Relaxed structures: InGaSb2

Films of InGaSb2 were cut with (010), (100) or (110) faces. Each has the bulk's composition, and bare surfaces. Indices refer to the conventional cell of the ordered crystal (Pmn21). On the cubic axes of the simpler crystal in which Ga and In aren't told apart, (010) is of the type {110}, (100) is of the type {110} and (110) is of the type {530}. The in-plane lattice was held at the bulk's, and all atoms relaxed.

The (010) surface of InGaSb2 (Pmn21), 18.0 Å film, relaxed in r2SCAN:
16
Lattice="6.3499 0 0 0 4.4817 0 0 0 28.7048" pbc="T T F"
Sb 1.319 0 6.332
In 2.791 2.241 7.098
Ga 0.116 0 8.716
Sb 4.97 2.241 8.843
Sb 1.543 0 10.995
In 3.26 2.241 11.119
Ga 0.099 0 13.236
Sb 4.951 2.241 13.39
Sb 1.777 0 15.315
Ga 3.274 2.241 15.469
In 0.085 0 17.586
Sb 4.718 2.241 17.709
Sb 1.795 0 19.862
Ga 3.291 2.241 19.988
In 5.966 0 21.607
Sb 4.494 2.241 22.373

The (010) surface of InGaSb2 (Pmn21), 18.0 Å film, relaxed in PBEsol:
16
Lattice="6.3164 0 0 0 4.4598 0 0 0 28.7048" pbc="T T F"
Sb 1.313 0 6.36
In 2.768 2.23 7.159
Ga 0.123 0 8.737
Sb 4.951 2.23 8.879
Sb 1.536 0 11.007
In 3.242 2.23 11.139
Ga 0.093 0 13.235
Sb 4.923 2.23 13.4
Sb 1.765 0 15.304
Ga 3.251 2.23 15.47
In 0.084 0 17.566
Sb 4.694 2.23 17.698
Sb 1.793 0 19.825
Ga 3.281 2.23 19.967
In 5.927 0 21.546
Sb 4.471 2.23 22.345

The (100) surface of InGaSb2 (Pmn21), 11.1 Å film, relaxed in r2SCAN:
40
Lattice="17.9342 0 0 0 6.3499 0 0 0 21.9143" pbc="T T F"
Sb 10.274 1.575 6.093
Sb 14.603 1.519 6.175
Sb 5.576 1.815 6.276
Sb 0.937 1.778 6.355
In 7.883 0.332 6.919
Ga 12.405 0.331 7.002
In 3.281 0.357 6.998
Ga 16.779 0.363 7.087
In 10.126 2.976 8.58
In 14.631 3.026 8.613
Ga 1.083 3.047 8.707
Ga 5.544 2.991 8.673
Sb 3.331 4.492 8.714
Sb 7.74 4.51 8.678
Sb 12.357 4.722 8.751
Sb 16.916 4.709 8.786
Sb 10.229 1.405 10.957
Sb 14.587 1.394 10.957
Sb 0.991 1.572 10.957
Sb 5.598 1.572 10.957
In 3.298 6.24 10.957
In 7.867 6.189 10.957
Ga 12.402 6.219 10.957
Ga 16.807 6.272 10.957
Sb 16.916 4.709 13.128
Ga 1.083 3.047 13.207
Ga 5.544 2.991 13.241
Sb 3.331 4.492 13.201
Sb 7.74 4.51 13.236
Sb 12.357 4.722 13.163
In 10.126 2.976 13.334
In 14.631 3.026 13.301
Ga 16.779 0.363 14.827
Ga 12.405 0.331 14.913
In 3.281 0.357 14.916
In 7.883 0.332 14.995
Sb 0.937 1.778 15.559
Sb 5.576 1.815 15.639
Sb 14.603 1.519 15.739
Sb 10.274 1.575 15.822

The (100) surface of InGaSb2 (Pmn21), 11.1 Å film, relaxed in PBEsol:
40
Lattice="17.8698 0 0 0 6.3164 0 0 0 21.9143" pbc="T T F"
Sb 10.234 1.573 6.113
Sb 14.548 1.519 6.189
Sb 5.557 1.813 6.304
Sb 0.936 1.775 6.375
In 7.857 0.346 6.967
Ga 12.359 0.337 7.031
In 3.27 0.37 7.049
Ga 16.715 0.37 7.119
In 10.091 2.953 8.593
In 14.58 3.001 8.623
Ga 1.078 3.024 8.722
Ga 5.523 2.969 8.694
Sb 3.318 4.462 8.73
Sb 7.715 4.479 8.692
Sb 12.315 4.687 8.761
Sb 16.852 4.675 8.797
Sb 10.198 1.395 10.957
Sb 14.532 1.386 10.957
Sb 0.982 1.559 10.957
Sb 5.583 1.553 10.957
In 3.283 6.212 10.957
In 7.849 6.155 10.957
Ga 12.36 6.179 10.957
Ga 16.74 6.235 10.957
Sb 16.852 4.675 13.117
Ga 1.078 3.024 13.193
Ga 5.523 2.969 13.22
Sb 3.318 4.462 13.184
Sb 7.715 4.479 13.222
Sb 12.315 4.687 13.153
In 10.091 2.953 13.321
In 14.58 3.001 13.292
Ga 16.715 0.37 14.795
In 7.857 0.346 14.947
Ga 12.359 0.337 14.883
In 3.27 0.37 14.865
Sb 0.936 1.775 15.539
Sb 5.557 1.813 15.61
Sb 14.548 1.519 15.725
Sb 10.234 1.573 15.801

The (110) surface of InGaSb2 (Pmn21), 8.7 Å film, relaxed in r2SCAN:
32
Lattice="6.3499 0 0 0 18.4857 0 0 0 21.1344" pbc="T T F"
Sb 0.648 13.799 6.824
Sb 5.36 1.481 6.899
Sb 1.222 8.546 7.07
In 4.404 4.248 7.324
In 6.284 11.088 7.597
Ga 6.164 6.376 7.979
Ga 3.953 18.052 8.027
Sb 4.785 15.41 8.138
Sb 1.678 4.36 8.43
Ga 2.646 13.685 8.702
Ga 0.411 2.067 9.085
Sb 4.04 11.463 9.265
In 2.537 9.013 9.578
Sb 2.003 18.471 9.858
Sb 4.659 7.076 10.093
In 0.004 16.348 10.358
In 3.179 4.807 10.776
Sb 1.484 14.078 11.041
Sb 5.178 2.683 11.277
In 5.712 12.142 11.556
Sb 0.865 9.692 11.87
Ga 3.586 0.603 12.05
Ga 5.821 7.47 12.432
Sb 4.853 16.795 12.704
Sb 1.61 5.745 12.997
Ga 0.778 3.103 13.107
Ga 2.989 14.779 13.155
In 3.109 10.067 13.538
In 1.229 16.907 13.81
Sb 4.397 12.609 14.064
Sb 2.185 1.188 14.235
Sb 3.823 7.356 14.31

The (110) surface of InGaSb2 (Pmn21), 8.7 Å film, relaxed in PBEsol:
32
Lattice="6.3164 0 0 0 18.4179 0 0 0 21.1344" pbc="T T F"
Sb 5.35 1.451 6.923
Sb 0.605 13.73 6.853
Sb 1.212 8.516 7.083
In 4.425 4.205 7.412
In 6.251 11.035 7.659
Ga 6.146 6.357 8.006
Ga 3.965 17.955 8.066
Sb 4.756 15.317 8.174
Sb 1.674 4.342 8.413
Ga 2.602 13.618 8.701
Ga 0.43 2.048 9.094
Sb 3.988 11.407 9.289
In 2.498 8.959 9.592
Sb 2.013 18.394 9.881
Sb 4.622 7.05 10.096
In 6.313 16.305 10.372
In 3.155 4.772 10.762
Sb 1.463 14.027 11.038
Sb 5.171 2.684 11.254
In 5.656 12.118 11.542
Sb 0.83 9.67 11.845
Ga 3.588 0.611 12.04
Ga 5.76 7.459 12.433
Sb 4.832 16.735 12.722
Sb 1.597 5.76 12.96
Ga 0.807 3.122 13.069
Ga 2.987 14.72 13.129
In 3.092 10.043 13.476
In 1.266 16.872 13.722
Sb 4.371 12.561 14.052
Sb 2.192 1.208 14.212
Sb 3.763 7.348 14.281
